Crystal record: HgYAuGa (F-43m)

HgYAuGa was modelled from MgYAuGa (F-43m) by replacing Mg by Hg.

Method
r2SCAN: meta-GGA DFT (our DFT code), gave the structure
HSE06: hybrid DFT (our DFT code), relaxed for itself
PBEsol: plane-wave DFT (VASP), relaxed for itself

Computing times, on virtual CPUs of a shared AMD EPYC server
Method | k-points | One run
r2SCAN (our DFT code) | 9×9×9 | 31 s on 1 CPU
r2SCAN (VASP) | 9×9×9 | not given
PBEsol (VASP) | 9×9×9 | not given
M11-L (VASP) | 9×9×9 | not given
rSCAN (VASP) | 9×9×9 | not given
HSE06 (our DFT code) | 7×7×7 | 52 s on 2 CPUs
One run is the wall time to compute the 4-atom cell from scratch, at fixed geometry with those k-points, plus any analysis of its bands, orbitals and charges, which differs between methods.

A machine-learned potential finds that this structure, once disturbed, distorts and gains at least 45 meV per atom. HSE06 tends to make a metal's bands too wide and its moments too large, so a GGA is often nearer to measurement. The density of states is a broadened average over interpolated bands, and can be 20% or more from the value at the Fermi level itself.

Properties
Property | Method and value
Formation energy (eV/atom) | r2SCAN gives −0.487, HSE06 gives −0.515, PBEsol gives −0.523
Volume per atom (Å³) | r2SCAN gives 20.67, HSE06 gives 20.74, PBEsol gives 20.04
Bulk modulus (GPa) | HSE06 gives 82, PBEsol gives 91
Density of states at E_F (states/eV per atom) | r2SCAN gives 0.36, HSE06 gives 0.33, PBEsol gives 0.39
Shear modulus (GPa) | HSE06 gives 17, PBEsol gives 17

It has no band gap in r2SCAN. It has none in HSE06 either. Local-orbital WC in the program SIESTA disagrees on the formation energy, giving −0.657 eV/atom.

Stability
At 0 K, r2SCAN finds no imaginary vibration at the zone centre, though the machine-learned potential PET-OMat-S finds it unstable, with imaginary vibration in a supercell of 32 atoms (down to 33i cm⁻¹).

Structure
{"space_group": "F-43m (No. 216)", "abc_angstrom": [6.915, 6.915, 6.915], "angles": [90, 90, 90], "sites": [["Hg", "4b", 0, 0, 0.5], ["Ga", "4d", 0.25, 0.25, 0.75], ["Y", "4a", 0, 0, 0], ["Au", "4c", 0.25, 0.25, 0.25]]}